Relaxed structures: Al2CS

A uniaxial stress strained Al2CS along [1-100]. Positive strain is tensile. Indices refer to the conventional cell of the ordered crystal (R3m). The atoms and the rest of the lattice relaxed, so that the only stress is the imposed one.

Al2CS (R3m), -1% uniaxial strain along [1-100], relaxed in PBE (GPAW):
{"group": "Cm", "cell": {"a": 5.933, "b": 3.471, "c": 6.388, "beta": 107.74}, "sites": [["Al", "2a", 0.0215, 0, 0.0642], ["Al", "2a", 0.4802, 0, 0.4385], ["C", "2a", 0.1261, 0, 0.3791], ["S", "2a", 0.1222, 0.5, 0.8683]]}

Al2CS (R3m), -0.5% uniaxial strain along [1-100], relaxed in PBE (GPAW):
{"group": "Cm", "cell": {"a": 5.963, "b": 3.465, "c": 6.392, "beta": 107.97}, "sites": [["Al", "2a", 0.0202, 0.5, 0.5616], ["Al", "2a", 0.4786, 0.5, 0.936], ["C", "2a", 0.3737, 0.5, 0.6208], ["S", "2a", 0.3775, 0, 0.1317]]}

Al2CS (R3m), +0.5% uniaxial strain along [1-100], relaxed in PBE (GPAW):
{"group": "Cm", "cell": {"a": 6.023, "b": 3.455, "c": 6.399, "beta": 108.42}, "sites": [["Al", "2a", 0.0212, 0, 0.0637], ["Al", "2a", 0.4791, 0, 0.4384], ["C", "2a", 0.1266, 0, 0.3794], ["S", "2a", 0.1231, 0.5, 0.8685]]}

Al2CS (R3m), +1% uniaxial strain along [1-100], relaxed in PBE (GPAW):
{"group": "Cm", "cell": {"a": 6.053, "b": 3.45, "c": 6.402, "beta": 108.64}, "sites": [["Al", "2a", 0.0211, 0, 0.0635], ["Al", "2a", 0.4788, 0, 0.4384], ["C", "2a", 0.1267, 0, 0.3796], ["S", "2a", 0.1234, 0.5, 0.8686]]}

Al2CS (R3m), +1% uniaxial strain along [1-100], other dimensions held, relaxed in PBE (GPAW):
{"group": "Cm", "cell": {"a": 6.053, "b": 3.46, "c": 6.402, "beta": 108.37}, "sites": [["Al", "2a", 0.0216, 0.5, 0.562], ["Al", "2a", 0.4787, 0.5, 0.9364], ["C", "2a", 0.3737, 0.5, 0.6206], ["S", "2a", 0.376, 0, 0.131]]}
